Relaxed structures: RbLiS

In RbLiS, one S atom in 8 was replaced by Cl or Sb. All runs used one cell of 24 atoms, in which the atoms and the lattice relaxed.

Cl substituting for S in RbLiS (P4/nmm), 1 in 8, relaxed in PBEsol (VASP):
{"group": "I4mm", "cell": {"a": 8.396, "c": 22.184}, "sites": [["Cl", "2a", 0, 0, 0.0598], ["Li", "8d", 0, 0.2481, 0.5009], ["Li", "8d", 0, 0.2668, 0.9964], ["Rb", "2a", 0, 0, 0.3805], ["Rb", "2a", 0, 0, 0.8767], ["Rb", "4b", 0, 0.5, 0.3762], ["Rb", "8c", 0.245, 0.245, 0.6221], ["S", "2a", 0, 0, 0.5609], ["S", "4b", 0, 0.5, 0.0615], ["S", "8c", 0.2484, 0.2484, 0.9423]]}

Sb substituting for S in RbLiS (P4/nmm), 1 in 8, spin-polarized, relaxed in PBEsol (VASP):
{"group": "I4mm", "cell": {"a": 8.86, "c": 14.77}, "sites": [["Li", "8d", 0, 0.2507, 0.4983], ["Li", "8d", 0, 0.2674, 0.9959], ["Rb", "2a", 0, 0, 0.3404], ["Rb", "2a", 0, 0, 0.8399], ["Rb", "4b", 0, 0.5, 0.326], ["Rb", "8c", 0.2377, 0.2377, 0.6719], ["S", "2a", 0, 0, 0.5818], ["S", "4b", 0, 0.5, 0.0868], ["S", "8c", 0.2493, 0.2493, 0.9119], ["Sb", "2a", 0, 0, 0.1003]]}
